Relaxed structures: BaZrO3

In BaZrO3, one Zr atom in 8 was replaced by V, Y or Bi. All runs used one cell of 40 atoms, in which the atoms and the lattice relaxed.

BaZrO3 (I4/mcm), relaxed in r2SCAN+rVV10:
{"group": "I4/mcm", "cell": {"a": 5.927, "c": 8.391}, "sites": [["Ba", "4b", 0, 0.5, 0.25], ["O", "4a", 0, 0, 0.25], ["O", "8h", 0.2389, 0.2611, 0], ["Zr", "4c", 0, 0, 0]]}

V substituting for Zr in BaZrO3 (I4/mcm), 1 in 8, spin-polarized, relaxed in r2SCAN:
{"group": "I4/m", "cell": {"a": 8.363, "c": 16.676}, "sites": [["Ba", "16i", 0.2443, 0.2443, 0.1218], ["O", "4e", 0, 0, 0.1129], ["O", "4e", 0, 0, 0.3734], ["O", "8g", 0, 0.5, 0.1249], ["O", "8h", 0, 0.2449, 0], ["O", "8h", 0, 0.2496, 0.5], ["O", "16i", 0.0002, 0.7511, 0.245], ["V", "2a", 0, 0, 0], ["Zr", "2b", 0, 0, 0.5], ["Zr", "4c", 0, 0.5, 0], ["Zr", "4d", 0, 0.5, 0.25], ["Zr", "4e", 0, 0, 0.2512]]}

V substituting for Zr in BaZrO3 (I4/mcm), 1 in 8, spin-polarized, relaxed in r2SCAN+rVV10:
{"group": "I4/mmm", "cell": {"a": 8.339, "c": 16.622}, "sites": [["Ba", "16m", 0.2447, 0.2447, 0.122], ["O", "4e", 0, 0, 0.1133], ["O", "4e", 0, 0, 0.3734], ["O", "8g", 0, 0.5, 0.1248], ["O", "8i", 0, 0.2445, 0], ["O", "8j", 0, 0.2497, 0.5], ["O", "16n", 0, 0.249, 0.2451], ["V", "2a", 0, 0, 0], ["Zr", "2b", 0, 0, 0.5], ["Zr", "4c", 0, 0.5, 0], ["Zr", "4d", 0, 0.5, 0.25], ["Zr", "4e", 0, 0, 0.2507]]}

V substituting for Zr in BaZrO3 (I4/mcm), 1 in 8, spin-polarized, relaxed in HSE06:
{"group": "I4/mmm", "cell": {"a": 8.336, "c": 16.625}, "sites": [["Ba", "16m", 0.2439, 0.2439, 0.1218], ["O", "4e", 0, 0, 0.1124], ["O", "4e", 0, 0, 0.3734], ["O", "8g", 0, 0.5, 0.1248], ["O", "8i", 0, 0.245, 0], ["O", "8j", 0, 0.2497, 0.5], ["O", "16n", 0, 0.2489, 0.245], ["V", "2a", 0, 0, 0], ["Zr", "2b", 0, 0, 0.5], ["Zr", "4c", 0, 0.5, 0], ["Zr", "4d", 0, 0.5, 0.25], ["Zr", "4e", 0, 0, 0.2514]]}

Y substituting for Zr in BaZrO3 (I4/mcm), 1 in 8, spin-polarized, relaxed in r2SCAN:
{"group": "I4/m", "cell": {"a": 8.447, "c": 16.956}, "sites": [["Ba", "16i", 0.2495, 0.2499, 0.1252], ["O", "4e", 0, 0, 0.1315], ["O", "4e", 0, 0, 0.3765], ["O", "8g", 0, 0.5, 0.1256], ["O", "8h", 0.0251, 0.2491, 0.5], ["O", "8h", 0.0284, 0.2596, 0], ["O", "16i", 0.0113, 0.7494, 0.2525], ["Y", "2a", 0, 0, 0], ["Zr", "2b", 0, 0, 0.5], ["Zr", "4c", 0, 0.5, 0], ["Zr", "4d", 0, 0.5, 0.25], ["Zr", "4e", 0, 0, 0.2513]]}

Y substituting for Zr in BaZrO3 (I4/mcm), 1 in 8, spin-polarized, relaxed in PBEsol:
{"group": "I4/m", "cell": {"a": 8.377, "c": 16.883}, "sites": [["Ba", "16i", 0.2497, 0.25, 0.1253], ["O", "4e", 0, 0, 0.1312], ["O", "4e", 0, 0, 0.3766], ["O", "8g", 0, 0.5, 0.1255], ["O", "8h", 0.035, 0.2492, 0.5], ["O", "8h", 0.0397, 0.2594, 0], ["O", "16i", 0.021, 0.7494, 0.2526], ["Y", "2a", 0, 0, 0], ["Zr", "2b", 0, 0, 0.5], ["Zr", "4c", 0, 0.5, 0], ["Zr", "4d", 0, 0.5, 0.25], ["Zr", "4e", 0, 0, 0.2512]]}

Y substituting for Zr in BaZrO3 (I4/mcm), 1 in 8, spin-polarized, relaxed in r2SCAN+rVV10:
{"group": "I4/m", "cell": {"a": 8.419, "c": 16.914}, "sites": [["Ba", "16i", 0.2495, 0.2497, 0.1253], ["O", "4e", 0, 0, 0.1313], ["O", "4e", 0, 0, 0.3765], ["O", "8g", 0, 0.5, 0.1256], ["O", "8h", 0.0271, 0.2491, 0.5], ["O", "8h", 0.0307, 0.2594, 0], ["O", "16i", 0.0135, 0.7494, 0.2525], ["Y", "2a", 0, 0, 0], ["Zr", "2b", 0, 0, 0.5], ["Zr", "4c", 0, 0.5, 0], ["Zr", "4d", 0, 0.5, 0.25], ["Zr", "4e", 0, 0, 0.2513]]}

Bi substituting for Zr in BaZrO3 (I4/mcm), 1 in 8, spin-polarized, relaxed in r2SCAN:
{"group": "I4/m", "cell": {"a": 8.434, "c": 16.953}, "sites": [["Ba", "16i", 0.2483, 0.249, 0.3737], ["Bi", "2a", 0, 0, 0], ["O", "4e", 0, 0, 0.1303], ["O", "4e", 0, 0, 0.3759], ["O", "8g", 0, 0.5, 0.1253], ["O", "8h", 0.0281, 0.2495, 0.5], ["O", "8h", 0.0327, 0.2582, 0], ["O", "16i", 0.0133, 0.7498, 0.2521], ["Zr", "2b", 0, 0, 0.5], ["Zr", "4c", 0, 0.5, 0], ["Zr", "4d", 0, 0.5, 0.25], ["Zr", "4e", 0, 0, 0.2519]]}

Bi substituting for Zr in BaZrO3 (I4/mcm), 1 in 8, spin-polarized, relaxed in PBEsol (doubtful):
{"group": "I4/m", "cell": {"a": 8.369, "c": 16.889}, "sites": [["Ba", "16i", 0.2476, 0.2489, 0.3734], ["Bi", "2a", 0, 0, 0], ["O", "4e", 0, 0, 0.1306], ["O", "4e", 0, 0, 0.376], ["O", "8g", 0, 0.5, 0.1252], ["O", "8h", 0.0361, 0.2495, 0.5], ["O", "8h", 0.0417, 0.2588, 0], ["O", "16i", 0.0217, 0.7498, 0.2524], ["Zr", "2b", 0, 0, 0.5], ["Zr", "4c", 0, 0.5, 0], ["Zr", "4d", 0, 0.5, 0.25], ["Zr", "4e", 0, 0, 0.2519]]}

Bi substituting for Zr in BaZrO3 (I4/mcm), 1 in 8, spin-polarized, relaxed in r2SCAN+rVV10:
{"group": "I4/m", "cell": {"a": 8.406, "c": 16.91}, "sites": [["Ba", "16i", 0.2484, 0.2492, 0.3736], ["Bi", "2a", 0, 0, 0], ["O", "4e", 0, 0, 0.1302], ["O", "4e", 0, 0, 0.3759], ["O", "8g", 0, 0.5, 0.1253], ["O", "8h", 0.0295, 0.2495, 0.5], ["O", "8h", 0.0342, 0.2581, 0], ["O", "16i", 0.0147, 0.7498, 0.252], ["Zr", "2b", 0, 0, 0.5], ["Zr", "4c", 0, 0.5, 0], ["Zr", "4d", 0, 0.5, 0.25], ["Zr", "4e", 0, 0, 0.2519]]}

Bi substituting for Zr in BaZrO3 (I4/mcm), 1 in 8, spin-polarized, relaxed in HSE06:
{"group": "I4/m", "cell": {"a": 8.407, "c": 16.9}, "sites": [["Ba", "16i", 0.2481, 0.2487, 0.3737], ["Bi", "2a", 0, 0, 0], ["O", "4e", 0, 0, 0.1303], ["O", "4e", 0, 0, 0.3759], ["O", "8g", 0, 0.5, 0.1253], ["O", "8h", 0.0273, 0.2495, 0.5], ["O", "8h", 0.031, 0.2579, 0], ["O", "16i", 0.0134, 0.7498, 0.2522], ["Zr", "2b", 0, 0, 0.5], ["Zr", "4c", 0, 0.5, 0], ["Zr", "4d", 0, 0.5, 0.25], ["Zr", "4e", 0, 0, 0.2518]]}
